Relaxed structures: ZrTiN2

One point defect at a time was put into ZrTiN2: N vacancy (next to 3 Ti and 3 Zr); Ti vacancy; Ti-on-Zr antisite. The perfect cell has 32 atoms. Its lattice was held, and the atoms relaxed.

ZrTiN2 (P-3m1), relaxed in r2SCAN (VASP):
{"group": "P-3m1", "cell": {"a": 3.068, "c": 10.632}, "sites": [["N", "1a", 0, 0, 0], ["N", "1b", 0, 0, 0.5], ["N", "2c", 0, 0, 0.2374], ["Ti", "2d", "1/3", "2/3", 0.8818], ["Zr", "2d", "1/3", "2/3", 0.3687]]}

ZrTiN2 (P-3m1), relaxed in PBEsol (VASP):
{"group": "P-3m1", "cell": {"a": 3.046, "c": 10.536}, "sites": [["N", "1a", 0, 0, 0], ["N", "1b", 0, 0, 0.5], ["N", "2c", 0, 0, 0.2368], ["Ti", "2d", "1/3", "2/3", 0.1179], ["Zr", "2d", "1/3", "2/3", 0.6316]]}

A neutral N vacancy (next to 3 Ti and 3 Zr) in ZrTiN2 (P-3m1), 32-atom cell, relaxed in r2SCAN (VASP):
{"group": "P3m1", "cell": {"a": 6.135, "c": 10.632}, "sites": [["N", "1b", "1/3", "2/3", 0.2337], ["N", "1b", "1/3", "2/3", 0.5024], ["N", "1b", "1/3", "2/3", 0.9861], ["N", "3d", 0.3326, 0.1663, 0.7635], ["N", "3d", 0.3334, 0.1667, 0.0012], ["N", "3d", 0.334, 0.167, 0.4999], ["N", "3d", 0.3345, 0.1672, 0.238], ["Ti", "1a", 0, 0, 0.8792], ["Ti", "1c", "2/3", "1/3", 0.1206], ["Ti", "3d", 0.1666, 0.3331, 0.1157], ["Ti", "3d", 0.5056, 0.0113, 0.8864], ["Zr", "1a", 0, 0, 0.3668], ["Zr", "1c", "2/3", "1/3", 0.6338], ["Zr", "3d", 0.0008, 0.5004, 0.3699], ["Zr", "3d", 0.1645, 0.3291, 0.6302]]}

A neutral N vacancy (next to 3 Ti and 3 Zr) in ZrTiN2 (P-3m1), 32-atom cell, relaxed in PBEsol (VASP):
{"group": "P3m1", "cell": {"a": 6.093, "c": 10.536}, "sites": [["N", "1a", 0, 0, 0.2332], ["N", "1a", 0, 0, 0.5028], ["N", "1a", 0, 0, 0.9863], ["N", "3d", 0.0003, 0.5001, 0.5], ["N", "3d", 0.0003, 0.5002, 0.0012], ["N", "3d", 0.0009, 0.5005, 0.2372], ["N", "3d", 0.5003, 0.0006, 0.764], ["Ti", "1b", "1/3", "2/3", 0.1203], ["Ti", "1c", "2/3", "1/3", 0.8798], ["Ti", "3d", 0.1724, 0.3447, 0.887], ["Ti", "3d", 0.3332, 0.1666, 0.1154], ["Zr", "1b", "1/3", "2/3", 0.6339], ["Zr", "1c", "2/3", "1/3", 0.3666], ["Zr", "3d", 0.1663, 0.3326, 0.3696], ["Zr", "3d", 0.3375, 0.1687, 0.6302]]}

A neutral Ti vacancy in ZrTiN2 (P-3m1), 32-atom cell, relaxed in r2SCAN (VASP):
{"group": "P3m1", "cell": {"a": 6.135, "c": 10.632}, "sites": [["N", "1b", "1/3", "2/3", 0.2373], ["N", "1b", "1/3", "2/3", 0.5017], ["N", "1b", "1/3", "2/3", 0.764], ["N", "1b", "1/3", "2/3", 0.9992], ["N", "3d", 0.3309, 0.1654, 0.4994], ["N", "3d", 0.3314, 0.1657, 0.2383], ["N", "3d", 0.3522, 0.1761, 0.7574], ["N", "3d", 0.3538, 0.1769, 0.0044], ["Ti", "1c", "2/3", "1/3", 0.1216], ["Ti", "3d", 0.1637, 0.3274, 0.1137], ["Ti", "3d", 0.508, 0.0161, 0.8819], ["Zr", "1a", 0, 0, 0.3684], ["Zr", "1c", "2/3", "1/3", 0.626], ["Zr", "3d", 0.0016, 0.5008, 0.368], ["Zr", "3d", 0.1644, 0.3289, 0.6368]]}

A neutral Ti vacancy in ZrTiN2 (P-3m1), 32-atom cell, relaxed in PBEsol (VASP):
{"group": "P3m1", "cell": {"a": 6.093, "c": 10.536}, "sites": [["N", "1b", "1/3", "2/3", 0.2364], ["N", "1b", "1/3", "2/3", 0.5015], ["N", "1b", "1/3", "2/3", 0.765], ["N", "1b", "1/3", "2/3", 0.9988], ["N", "3d", 0.3306, 0.1653, 0.4994], ["N", "3d", 0.3311, 0.1656, 0.2375], ["N", "3d", 0.3505, 0.1752, 0.7587], ["N", "3d", 0.3516, 0.1758, 0.0041], ["Ti", "1c", "2/3", "1/3", 0.1211], ["Ti", "3d", 0.1645, 0.3289, 0.1134], ["Ti", "3d", 0.5069, 0.0138, 0.8824], ["Zr", "1a", 0, 0, 0.3679], ["Zr", "1c", "2/3", "1/3", 0.6272], ["Zr", "3d", 0.0014, 0.5007, 0.3676], ["Zr", "3d", 0.1649, 0.3299, 0.637]]}

A neutral Ti-on-Zr antisite in ZrTiN2 (P-3m1), 32-atom cell, relaxed in r2SCAN (VASP):
{"group": "P3m1", "cell": {"a": 6.135, "c": 10.632}, "sites": [["N", "1b", "1/3", "2/3", 0.0002], ["N", "1b", "1/3", "2/3", 0.238], ["N", "1b", "1/3", "2/3", 0.4991], ["N", "1b", "1/3", "2/3", 0.7619], ["N", "3d", 0.3246, 0.1623, 0.2403], ["N", "3d", 0.3274, 0.1637, 0.4972], ["N", "3d", 0.3338, 0.1669, 0.7619], ["N", "3d", 0.334, 0.167, 0.0009], ["Ti", "1a", 0, 0, 0.3715], ["Ti", "1a", 0, 0, 0.8821], ["Ti", "1c", "2/3", "1/3", 0.1172], ["Ti", "3d", 0.001, 0.5005, 0.8817], ["Ti", "3d", 0.1655, 0.3311, 0.1202], ["Zr", "1c", "2/3", "1/3", 0.6298], ["Zr", "3d", 0.1664, 0.3327, 0.6298], ["Zr", "3d", 0.5004, 0.0007, 0.3681]]}

A neutral Ti-on-Zr antisite in ZrTiN2 (P-3m1), 32-atom cell, relaxed in PBEsol (VASP):
{"group": "P3m1", "cell": {"a": 6.093, "c": 10.536}, "sites": [["N", "1b", "1/3", "2/3", 0.0003], ["N", "1b", "1/3", "2/3", 0.2372], ["N", "1b", "1/3", "2/3", 0.4992], ["N", "1b", "1/3", "2/3", 0.7626], ["N", "3d", 0.3243, 0.1621, 0.2399], ["N", "3d", 0.3271, 0.1636, 0.497], ["N", "3d", 0.3339, 0.167, 0.7624], ["N", "3d", 0.3341, 0.167, 0.0009], ["Ti", "1a", 0, 0, 0.371], ["Ti", "1a", 0, 0, 0.8825], ["Ti", "1c", "2/3", "1/3", 0.1174], ["Ti", "3d", 0.0008, 0.5004, 0.8819], ["Ti", "3d", 0.1656, 0.3311, 0.1199], ["Zr", "1c", "2/3", "1/3", 0.6297], ["Zr", "3d", 0.1663, 0.3327, 0.6301], ["Zr", "3d", 0.5002, 0.0003, 0.3679]]}
